Orthorhombic YPdGa2 from first principles

This crystal was built from LaPdGa2 (Cmmm; itself made from LaNiGa2 by substitution) by replacing La by Y.

Method
The geometry is from PBE (VASP, 500 eV cutoff) under symmetry constraints. Single-point runs followed with r2SCAN (VASP). Values from the machine-learned potential PET-OMAD-S follow a separate relaxation.

Computing times, on virtual CPUs of a shared server
Method | k-points | One run
PBE (VASP) | 8×8×8 | 2.1 min on 8 CPUs
r2SCAN (VASP) | 8×8×8 | 3.9 min on 6 CPUs
PET-OMAD-S | n/a | under 1 s on 1 CPU
One run is the wall time to compute the 8-atom cell from scratch, at fixed geometry with those k-points, plus any analysis of its bands, orbitals and charges, which differs between methods.

A machine-learned potential finds that this structure, once disturbed, distorts and gains at least 13 meV per atom. The density of states is a broadened average over interpolated bands, and can be 20% or more from the value at the Fermi level itself.

Structure
The crystal is orthorhombic (Cmmm). Its primitive cell in extended XYZ format, in Å:
8
Lattice="0 4.1871 0 4.1654 0 0 0 2.0935 -9.1486" pbc="T T T"
Ga 0 2.094 0
Ga 2.083 0 0
Ga 2.083 4.187 -5.226
Ga 2.083 2.094 -3.922
Pd 2.083 4.187 -7.682
Pd 2.083 2.094 -1.467
Y 0 4.187 -2.7
Y 0 2.094 -6.449

Properties
Formation energy (eV/atom): PBE gives −0.739, PET-OMAD-S gives −0.771
Volume per atom (Å³): PBE gives 19.94, PET-OMAD-S gives 19.02
Bulk modulus (GPa): PET-OMAD-S gives 93
Density of states at E_F (states/eV per atom): PBE gives 0.52, r2SCAN gives 0.44

It has no band gap in PBE, and the states at the Fermi level are mainly Y d, Ga p and Pd d.

Stability
At 0 K, PET-OMAD-S finds it unstable, with imaginary vibration in a supercell of 32 atoms (down to 28i cm⁻¹).